Relaxed structures: NaBa4Ta3O12

In NaBa4Ta3O12, every Ba atom was replaced by Ca, Sr or Pb. Each began in the structure of NaBa4Ta3O12, and the atoms and the lattice relaxed within its symmetry.

NaCa4Ta3O12 (Im-3m), unstable to distortion according to a learned potential, relaxed in PBEsol:
{"group": "Im-3m", "cell": {"a": 8.01}, "sites": [["Ca", "8c", 0.25, 0.25, 0.25], ["Na", "2a", 0, 0, 0], ["O", "12d", 0, 0.25, 0.5], ["O", "12e", 0, 0, 0.264], ["Ta", "6b", 0, 0, 0.5]]}

NaCa4Ta3O12 (Im-3m), unstable to distortion according to a learned potential, relaxed in r2SCAN:
{"group": "Im-3m", "cell": {"a": 8.024}, "sites": [["Ca", "8c", 0.25, 0.25, 0.25], ["Na", "2a", 0, 0, 0], ["O", "12d", 0, 0.25, 0.5], ["O", "12e", 0, 0, 0.2647], ["Ta", "6b", 0, 0, 0.5]]}

NaCa4Ta3O12 (Im-3m), unstable to distortion according to a learned potential, relaxed in r2SCAN+rVV10:
{"group": "Im-3m", "cell": {"a": 8.001}, "sites": [["Ca", "8c", 0.25, 0.25, 0.25], ["Na", "2a", 0, 0, 0], ["O", "12d", 0, 0.25, 0.5], ["O", "12e", 0, 0, 0.2641], ["Ta", "6b", 0, 0, 0.5]]}

NaPb4Ta3O12 (Im-3m), unstable to distortion according to a learned potential, relaxed in PBEsol:
{"group": "Im-3m", "cell": {"a": 8.132}, "sites": [["Na", "2a", 0, 0, 0], ["O", "12d", 0, 0.25, 0.5], ["O", "12e", 0, 0, 0.2664], ["Pb", "8c", 0.25, 0.25, 0.25], ["Ta", "6b", 0, 0, 0.5]]}

NaPb4Ta3O12 (Im-3m), unstable to distortion according to a learned potential, relaxed in r2SCAN:
{"group": "Im-3m", "cell": {"a": 8.158}, "sites": [["Na", "2a", 0, 0, 0], ["O", "12d", 0, 0.25, 0.5], ["O", "12e", 0, 0, 0.2674], ["Pb", "8c", 0.25, 0.25, 0.25], ["Ta", "6b", 0, 0, 0.5]]}

NaPb4Ta3O12 (Im-3m), unstable to distortion according to a learned potential, relaxed in r2SCAN+rVV10:
{"group": "Im-3m", "cell": {"a": 8.129}, "sites": [["Na", "2a", 0, 0, 0], ["O", "12d", 0, 0.25, 0.5], ["O", "12e", 0, 0, 0.2667], ["Pb", "8c", 0.25, 0.25, 0.25], ["Ta", "6b", 0, 0, 0.5]]}

NaPb4Ta3O12 (Im-3m), held on the lattice of NaBa4Ta3O12, relaxed in HSE06:
{"group": "Im-3m", "cell": {"a": 8.276}, "sites": [["Na", "2a", 0, 0, 0], ["O", "12d", 0, 0.25, 0.5], ["O", "12e", 0, 0, 0.271], ["Pb", "8c", 0.25, 0.25, 0.25], ["Ta", "6b", 0, 0, 0.5]]}

NaPb4Ta3O12 (Im-3m), held on the lattice of NaBa4Ta3O12, relaxed in PBEsol:
{"group": "Im-3m", "cell": {"a": 8.24}, "sites": [["Na", "2a", 0, 0, 0], ["O", "12d", 0, 0.25, 0.5], ["O", "12e", 0, 0, 0.2688], ["Pb", "8c", 0.25, 0.25, 0.25], ["Ta", "6b", 0, 0, 0.5]]}

NaPb4Ta3O12 (Im-3m), held on the lattice of NaBa4Ta3O12, relaxed in r2SCAN:
{"group": "Im-3m", "cell": {"a": 8.283}, "sites": [["Na", "2a", 0, 0, 0], ["O", "12d", 0, 0.25, 0.5], ["O", "12e", 0, 0, 0.2702], ["Pb", "8c", 0.25, 0.25, 0.25], ["Ta", "6b", 0, 0, 0.5]]}

NaPb4Ta3O12 (Im-3m), held on the lattice of NaBa4Ta3O12, relaxed in r2SCAN+rVV10:
{"group": "Im-3m", "cell": {"a": 8.253}, "sites": [["Na", "2a", 0, 0, 0], ["O", "12d", 0, 0.25, 0.5], ["O", "12e", 0, 0, 0.2694], ["Pb", "8c", 0.25, 0.25, 0.25], ["Ta", "6b", 0, 0, 0.5]]}
